Pb3Cd2S5 (C2/m)

The starting structure is that of PbS (Fm-3m), with 2/5 of the Pb replaced by Cd in one ordered arrangement.

Method
r2SCAN: meta-GGA DFT (VASP), gave the structure
HSE06: hybrid DFT (VASP), relaxed for itself
PBEsol: plane-wave DFT (VASP), relaxed for itself

Computing times, on virtual CPUs of a shared Intel Xeon server
Method | k-points | One run
r2SCAN (VASP) | 5×5×4 | not given
r2SCAN (GPAW) | 5×5×4 | 9 min on 6 CPUs
PBEsol (VASP) | 5×5×4 | not given
SCAN (GPAW) | 5×5×4 | 9.4 min on 6 CPUs
MS-PBEl (VASP) | 5×5×4 | not given
HSE06 (VASP) | 2×2×2 | not given
LC-ωPBE (VASP) | 3×3×2 | not given
One run is the wall time to compute the 10-atom cell from scratch, at fixed geometry with those k-points, plus any analysis of its bands, orbitals and charges, which differs between methods. Semilocal runs correct the energies, forces and stresses of HSE06 (VASP) for a coarse k-mesh, and a single run's time leaves them out.

Spin-orbit coupling is left out of the properties listed below, though the crystal holds Pb. The formation energy's elemental references include the S8 molecule. The HSE06 k-mesh is coarse, which can put its gap about 0.1 eV off.

Structure
The crystal is monoclinic, C2/m (No. 12), with a = 12.690 Å, b = 5.859 Å, c = 9.037 Å, β = 134.0°. Its sites are S 4i (0.2056, 0, 0.585), 2a (0, 0, 0), 4i (0.4068, 0, 0.230); Cd 4i (0.3015, 0, 0.402); Pb 4i (0.0970, 0, 0.793), 2b (0, 1/2, 0).

Properties
Property | Method and value
Band gap (eV) | r2SCAN gives 1.17, HSE06 gives 1.55, PBEsol gives 0.70
Formation energy (eV/atom) | r2SCAN gives −0.666, HSE06 gives −0.549, PBEsol gives −0.524
Volume per atom (Å³) | r2SCAN gives 24.18, HSE06 gives 24.16, PBEsol gives 23.34
Harmonic-mean electron mass (m_e) | r2SCAN gives 0.324, PBEsol gives 0.289

In r2SCAN the gap is indirect; the valence edge is mainly S p and Pb s; the conduction edge is mainly Cd s and Pb p. LC-ωPBE typically makes a semiconductor's gap 4.5 eV too wide. The hybrid LC-ωPBE in the program VASP disagrees on the band gap, giving 5.87 eV.

Stability
At 0 K, the machine-learned potential PET-MAD-S 1.6+D3(BJ) finds it unstable, with imaginary vibration at the zone centre (down to 28i cm⁻¹).